Relaxed structures: NiCu6

Films of NiCu6 with (100) faces were cut to different thicknesses. Each has the bulk's composition, and bare surfaces. Indices refer to the conventional cell of the ordered crystal (C2/m). On the cubic axes of the simpler crystal in which Ni and Cu aren't told apart, (100) is of the type {221}. The in-plane lattice was held at the bulk's, and all atoms relaxed.

The (100) surface of NiCu6 (C2/m), 4.2 Å film, relaxed in PBE (Quantum ESPRESSO):
7
Lattice="2.5567 0 0 0 7.6249 0 0 0 16.5815" pbc="T T F"
Cu 1.278 0.852 6.624
Cu 0 2.957 7.134
Cu 1.278 5.152 7.573
Ni 0 7.216 8.291
Cu 1.278 1.655 9.009
Cu 0 3.849 9.448
Cu 1.278 5.954 9.958

The (100) surface of NiCu6 (C2/m), 8.4 Å film, relaxed in PBE (Quantum ESPRESSO):
14
Lattice="2.5567 0 0 0 7.6249 0 0 0 20.7963" pbc="T T F"
Cu 1.278 0.837 6.614
Cu 0 2.976 7.099
Cu 1.278 5.123 7.648
Ni 0 7.171 8.284
Cu 1.278 1.671 8.929
Cu 0 3.83 9.481
Cu 1.278 5.973 10.072
Cu 0 0.424 10.725
Cu 1.278 2.566 11.315
Cu 0 4.726 11.868
Ni 1.278 6.851 12.512
Cu 0 1.274 13.148
Cu 1.278 3.421 13.697
Cu 0 5.559 14.182

The (100) surface of NiCu6 (C2/m), 12.6 Å film, relaxed in PBE (Quantum ESPRESSO):
21
Lattice="2.5567 0 0 0 7.6249 0 0 0 25.0112" pbc="T T F"
Cu 1.278 0.816 6.612
Cu 0 2.965 7.084
Cu 1.278 5.124 7.631
Ni 0 7.164 8.293
Cu 1.278 1.669 8.915
Cu 0 3.84 9.459
Cu 1.278 5.959 10.084
Cu 0 0.424 10.721
Cu 1.278 2.579 11.291
Cu 0 4.709 11.897
Ni 1.278 6.806 12.506
Cu 0 1.279 13.114
Cu 1.278 3.408 13.72
Cu 0 5.564 14.29
Cu 1.278 0.028 14.927
Cu 0 2.147 15.552
Cu 1.278 4.319 16.096
Ni 0 6.449 16.719
Cu 1.278 0.863 17.38
Cu 0 3.023 17.927
Cu 1.278 5.172 18.399
